Orthorhombic Ge13C from first principles

This crystal was modelled from Si13C (Imm2; itself made from Si by substitution) by replacing Si by Ge.

How was it computed?
We optimised the atoms and lattice with plane-wave r2SCAN in VASP, keeping the symmetry. For comparison we relaxed it with the machine-learned potential PET-OMAD-S.

Computing times, on virtual CPUs of a shared Intel Xeon server
Method | k-points | One run
r2SCAN (VASP) | 9×9×9 | 11 min on 16 CPUs
PET-OMAD-S | n/a | under 1 s on 1 CPU
One run is the wall time to compute the 14-atom cell from scratch, at fixed geometry with those k-points, plus any analysis of its bands, orbitals and charges, which differs between methods.

The formation energy's elemental references include diamond-cubic C. The density of states is a broadened average over interpolated bands, and can be 20% or more from the value at the Fermi level itself.

Where are the atoms?
The crystal is orthorhombic (Imm2). Its primitive cell in extended XYZ format, in Å:
14
Lattice="-3.909 0 0 0 0 -5.5061 1.9545 -13.7117 -2.753" pbc="T T T"
C -1.955 0 -1.277
Ge 0 0 -2.383
Ge 0 -1.778 -4.104
Ge -1.955 -1.622 -5.582
Ge -1.955 -3.726 -1.393
Ge 0 -3.851 -2.827
Ge 0 -5.889 -4.158
Ge -1.955 -5.784 -5.572
Ge -1.955 -7.823 -6.911
Ge 0 -7.928 -2.819
Ge 0 -9.985 -4.146
Ge -1.955 -9.86 -5.58
Ge -1.955 -11.933 -6.857
Ge 0 -12.09 -2.829

What does the calculation predict?
Property | Method and value
Formation energy (eV/atom) | r2SCAN gives 0.160, PET-OMAD-S gives 0.149
Volume per atom (Å³) | r2SCAN gives 21.08, PET-OMAD-S gives 20.91
Bulk modulus (GPa) | PET-OMAD-S gives 71
Density of states within 0.4 eV of E_F (states/eV per atom) | r2SCAN gives 0.06

It has no band gap in r2SCAN, and the states at the Fermi level are mainly Ge p.

What is known of its stability?
At 0 K, PET-OMAD-S finds no imaginary vibration in a supercell of 56 atoms. In r2SCAN it is unstable against its elements.